Crystal record: Ca2TaNb3Ru6 (I4mm)

This crystal was derived from CaNb2Ru3 (P4/mmm) by replacing 25% of the Nb by Ta in an ordered pattern.

How was it computed?
We optimised the atoms and lattice with plane-wave r2SCAN, keeping the symmetry. For comparison we relaxed it with the hybrid HSE12s and PBEsol.

Computing times, on virtual CPUs of a shared AMD EPYC server
Method | k-points | One run
r2SCAN | 7×7×7 | 1.7 min on 1 CPU
PBEsol | 7×7×7 | 71 s on 1 CPU
HSE12s | 7×7×7 | 61 s on 16 CPUs
One run is the wall time to compute the 12-atom cell from scratch, at fixed geometry with those k-points, plus any analysis of its bands, orbitals and charges, which differs between methods.

HSE12s tends to make a metal's bands too wide and its moments too large, so a GGA is often nearer to measurement. HSE12s is a refit of the screened hybrid HSE06, with more exact exchange of half the range. The density of states is a broadened average over interpolated bands, and can be 20% or more from the value at the Fermi level itself.

Where are the atoms?
{"space_group": "I4mm (No. 107)", "abc_angstrom": [4.502, 4.502, 20.397], "angles": [90, 90, 90], "sites": [["Ca", "2a", 0, 0, 0.0003], ["Ca", "2a", 0, 0, 0.5], ["Ta", "2a", 0, 0, 0.1697], ["Nb", "2a", 0, 0, 0.6691], ["Nb", "2a", 0, 0, 0.3308], ["Nb", "2a", 0, 0, 0.8307], ["Ru", "4b", 0, 0.5, 0.2499], ["Ru", "4b", 0, 0.5, 0.1037], ["Ru", "4b", 0, 0.5, 0.3962]]}

What does the calculation predict?
Method | Formation energy (eV/atom) | Volume per atom (Å³) | Bulk modulus (GPa) | Density of states within 0.4 eV of E_F (states/eV per atom)
r2SCAN | −0.266 | 17.22 | 141 | 0.58
HSE12s | n/a | 17.05 | n/a | 0.39
PBEsol | −0.188 | 16.81 | 152 | 0.61

It has no band gap in r2SCAN, and the states at the Fermi level are mainly Ru d and Nb d. It has none in HSE12s either.

What is known of its stability?
At 0 K, PBEsol finds no imaginary vibration at the zone centre.